Crystal record: Ga5N3P2 (R-3m)

Ga5N3P2 was derived from In5N3As2 (R-3m; itself made from InN by substitution) by replacing As by P, then replacing In by Ga.

Structure relaxed by r2SCAN in a DFT program. Relaxed separately: the hybrid HSE06 and PBEsol.

Computing times, on virtual CPUs of a shared AMD EPYC server
Method | k-points | One run
r2SCAN | 12×12×12 | 2 min on 1 CPU
PBEsol | 12×12×12 | 86 s on 1 CPU
r2SCAN+SOC | 12×12×12 | 73 s on 4 CPUs
HSE06 | 11×11×11 | 37 s on 16 CPUs
One run is the wall time to compute the 10-atom cell from scratch, at fixed geometry with those k-points, plus any analysis of its bands, orbitals and charges, which differs between methods.

A machine-learned potential finds that this structure, once disturbed, distorts and gains at least 124 meV per atom. The formation energy's elemental references include orthorhombic P. HSE06 tends to make a metal's bands too wide and its moments too large, so a GGA is often nearer to measurement. The density of states is a broadened average over interpolated bands, and can be 20% or more from the value at the Fermi level itself.

The crystal is trigonal (R-3m). Its primitive cell in fractional coordinates:
a, b, c = 3.168, 3.168, 14.03 Å; α, β, γ = 96.48°, 96.48°, 60°
N 0.1085 0.1085 0.3255
N 0.5 0.5 0.5
N 0.8915 0.8915 0.6745
P 0.7057 0.7057 0.117
P 0.2943 0.2943 0.883
Ga 0 0 0
Ga 0.4141 0.4141 0.2423
Ga 0.8048 0.8048 0.4144
Ga 0.1952 0.1952 0.5856
Ga 0.5859 0.5859 0.7577

At 0 K, r2SCAN finds it unstable, with imaginary vibration at the zone centre (down to 42i cm⁻¹), though PBEsol finds no imaginary vibration at the zone centre. In r2SCAN it is unstable against its elements.

Formation energy (eV/atom): r2SCAN gives 0.095, HSE06 gives 0.177, PBEsol gives 0.042
Volume per atom (Å³): r2SCAN gives 12.09, HSE06 gives 12.01, PBEsol gives 12.05
Bulk modulus (GPa): PBEsol gives 144
Density of states at E_F (states/eV per atom): r2SCAN gives 0.21, HSE06 gives 0.20, PBEsol gives 0.22
Shear modulus (GPa): PBEsol gives 53

It has no band gap in r2SCAN, and the states at the Fermi level are mainly P p and Ga s. It has none in HSE06 either.